Relaxed structures: Cd3HgTe4

In Cd3HgTe4, one Te atom in 16 was replaced by S, Cl or Se. All runs used one cell of 32 atoms, in which the atoms and the lattice relaxed.

S substituting for Te in Cd3HgTe4 (P-43m), 1 in 16, relaxed in PBEsol (VASP):
{"group": "R3m", "cell": {"a": 18.267, "c": 11.181}, "sites": [["Cd", "9b", 0.0831, 0.1663, 0.1692], ["Cd", "9b", 0.1523, 0.0762, 0.8268], ["Cd", "18c", 0.001, 0.2517, 0.5007], ["Hg", "3a", 0, 0, 0.5143], ["Hg", "9b", 0.1674, 0.3348, 0.8302], ["S", "3a", 0, 0, 0.7492], ["Te", "9b", 0.0828, 0.1657, 0.4205], ["Te", "9b", 0.1642, 0.0821, 0.0789], ["Te", "9b", 0.1667, 0.3335, 0.0834], ["Te", "18c", 0.0872, 0.4194, 0.4176]]}

Cl substituting for Te in Cd3HgTe4 (P-43m), 1 in 16, relaxed in PBEsol (VASP):
{"group": "R3m", "cell": {"a": 18.415, "c": 11.297}, "sites": [["Cd", "9b", 0.0849, 0.1699, 0.1684], ["Cd", "9b", 0.1653, 0.0826, 0.8376], ["Cd", "18c", 0.0811, 0.4136, 0.1678], ["Cl", "3a", 0, 0, 0.775], ["Hg", "3a", 0, 0, 0.4562], ["Hg", "9b", 0.1678, 0.3355, 0.8298], ["Te", "9b", 0.0864, 0.1728, 0.418], ["Te", "9b", 0.1627, 0.0813, 0.0849], ["Te", "9b", 0.1672, 0.3344, 0.0816], ["Te", "18c", 0.0859, 0.4189, 0.4168]]}

Se substituting for Te in Cd3HgTe4 (P-43m), 1 in 16, relaxed in PBEsol (VASP):
{"group": "R3m", "cell": {"a": 18.314, "c": 11.212}, "sites": [["Cd", "9b", 0.0789, 0.1579, 0.1704], ["Cd", "9b", 0.1666, 0.0833, 0.8316], ["Cd", "18c", 0.0827, 0.4155, 0.1661], ["Hg", "3a", 0, 0, 0.4931], ["Hg", "9b", 0.001, 0.5005, 0.502], ["Se", "3a", 0, 0, 0.251], ["Te", "9b", 0.0001, 0.5001, 0.2498], ["Te", "9b", 0.0824, 0.1648, 0.9192], ["Te", "9b", 0.1666, 0.0833, 0.581], ["Te", "18c", 0.0008, 0.2484, 0.2495]]}
